Relaxed structures: LaIrSi

Hydrostatic pressure was applied to LaIrSi. The atoms and the lattice relaxed at each pressure.

LaIrSi (P213), relaxed in r2SCAN (VASP):
{"group": "P2_13", "cell": {"a": 6.413}, "sites": [["Ir", "4a", 0.1768, 0.3232, 0.6768], ["La", "4a", 0.1125, 0.1125, 0.1125], ["Si", "4a", 0.0928, 0.5928, 0.9072]]}

LaIrSi (P213), relaxed in PBEsol (Quantum ESPRESSO):
{"group": "P2_13", "cell": {"a": 6.36}, "sites": [["Ir", "4a", 0.1774, 0.3226, 0.6774], ["La", "4a", 0.1139, 0.1139, 0.1139], ["Si", "4a", 0.0911, 0.5911, 0.9089]]}

LaIrSi (P213), relaxed in OFR2 (VASP):
{"group": "P2_13", "cell": {"a": 6.374}, "sites": [["Ir", "4a", 0.1788, 0.3212, 0.6788], ["La", "4a", 0.1132, 0.1132, 0.1132], ["Si", "4a", 0.0917, 0.5917, 0.9083]]}

LaIrSi (P213), at 0.5 GPa, relaxed in r2SCAN (VASP):
{"group": "P2_13", "cell": {"a": 6.403}, "sites": [["Ir", "4a", 0.1769, 0.3231, 0.6769], ["La", "4a", 0.1129, 0.1129, 0.1129], ["Si", "4a", 0.0926, 0.5926, 0.9074]]}

LaIrSi (P213), at 0.5 GPa, relaxed in PBEsol (Quantum ESPRESSO):
{"group": "P2_13", "cell": {"a": 6.352}, "sites": [["Ir", "4a", 0.1776, 0.3224, 0.6776], ["La", "4a", 0.1143, 0.1143, 0.1143], ["Si", "4a", 0.0909, 0.5909, 0.9091]]}

LaIrSi (P213), at 0.5 GPa, relaxed in OFR2 (VASP):
{"group": "P2_13", "cell": {"a": 6.365}, "sites": [["Ir", "4a", 0.1789, 0.3211, 0.6789], ["La", "4a", 0.1137, 0.1137, 0.1137], ["Si", "4a", 0.0915, 0.5915, 0.9085]]}

LaIrSi (P213), at 1 GPa, relaxed in r2SCAN (VASP):
{"group": "P2_13", "cell": {"a": 6.394}, "sites": [["Ir", "4a", 0.1771, 0.3229, 0.6771], ["La", "4a", 0.1134, 0.1134, 0.1134], ["Si", "4a", 0.0924, 0.5924, 0.9076]]}

LaIrSi (P213), at 1 GPa, relaxed in PBEsol (Quantum ESPRESSO):
{"group": "P2_13", "cell": {"a": 6.343}, "sites": [["Ir", "4a", 0.1778, 0.3222, 0.6778], ["La", "4a", 0.1145, 0.1145, 0.1145], ["Si", "4a", 0.0907, 0.5907, 0.9093]]}

LaIrSi (P213), at 1 GPa, relaxed in OFR2 (VASP):
{"group": "P2_13", "cell": {"a": 6.357}, "sites": [["Ir", "4a", 0.1792, 0.3208, 0.6792], ["La", "4a", 0.1141, 0.1141, 0.1141], ["Si", "4a", 0.0912, 0.5912, 0.9088]]}

LaIrSi (P213), at 2 GPa, relaxed in r2SCAN (VASP):
{"group": "P2_13", "cell": {"a": 6.378}, "sites": [["Ir", "4a", 0.1774, 0.3226, 0.6774], ["La", "4a", 0.1139, 0.1139, 0.1139], ["Si", "4a", 0.0921, 0.5921, 0.9079]]}

LaIrSi (P213), at 2 GPa, relaxed in PBEsol (Quantum ESPRESSO):
{"group": "P2_13", "cell": {"a": 6.327}, "sites": [["Ir", "4a", 0.1782, 0.3218, 0.6782], ["La", "4a", 0.1151, 0.1151, 0.1151], ["Si", "4a", 0.0903, 0.5903, 0.9097]]}

LaIrSi (P213), at 2 GPa, relaxed in OFR2 (VASP):
{"group": "P2_13", "cell": {"a": 6.34}, "sites": [["Ir", "4a", 0.1795, 0.3205, 0.6795], ["La", "4a", 0.115, 0.115, 0.115], ["Si", "4a", 0.0909, 0.5909, 0.9091]]}
